InCu2Sb (P-6m2)

The starting structure is that of SnCu (P6_3/mmc), with Sn replaced by equal parts of In and Sb in one ordered arrangement.

The geometry is from PBE (VASP, 500 eV cutoff) under symmetry constraints. Values from the machine-learned potential SevenNet-0 follow a separate relaxation.

Computing times, on virtual CPUs of a shared server
Method | k-points | One run
PBE (VASP) | 11×11×8 | 83 s on 1 CPU
r2SCAN (VASP) | 11×11×8 | 13 min on 1 CPU
SevenNet-0 | n/a | under 1 s on 1 CPU
One run is the wall time to compute the 4-atom cell from scratch, at fixed geometry with those k-points, plus any analysis of its bands, orbitals and charges, which differs between methods.

The plasma energy is the unscreened one, from the bands' slopes on the Fermi surface, which was sampled on a fine grid of its own, and not on the k-mesh. It is not the plasmon's energy, which is shifted by transitions between bands. Among metals that have been measured, Drude fits to optical data mostly come within 10% of such values for simple and noble metals. They are up to about 40% lower for transition metals and their compounds, and lower still for strongly correlated ones. The mean over directions is a root mean square. The product ρλ of resistivity and mean free path follows from the Fermi surface alone, which was sampled on a fine grid of its own, and not on the k-mesh. It assumes one mean free path λ for all electrons, and gives neither ρ nor λ by itself. The smaller it is, the less resistivity a thin film's or wire's surfaces add. As a guide to real films it is rough: among metals that have been measured, fits to resistivity against thickness match it for some, and are larger for most, at times tenfold. The mean over directions is a harmonic one.

The crystal is hexagonal (P-6m2). Its primitive cell in POSCAR format:
InCu2Sb
1.0
4.1925 0 0
-2.0962 3.6308 0
0 0 5.0964
Cu In Sb
2 1 1
Direct
0.6667 0.3333 0.7524
0.6667 0.3333 0.2476
0.3333 0.6667 0.5
0 0 0

Method | Formation energy (eV/atom) | Volume per atom (Å³) | Drude plasma energy (mean over directions), in eV | Resistivity times mean free path, ρλ (mean over directions), in 10⁻¹⁶ Ω m²
PBE | −0.019 | 19.39 | 6.88 | 11.1
SevenNet-0 | −0.009 | 19.33 | n/a | n/a

It has no band gap in PBE.

At 0 K, SevenNet-0 finds no imaginary vibration in a supercell of 32 atoms.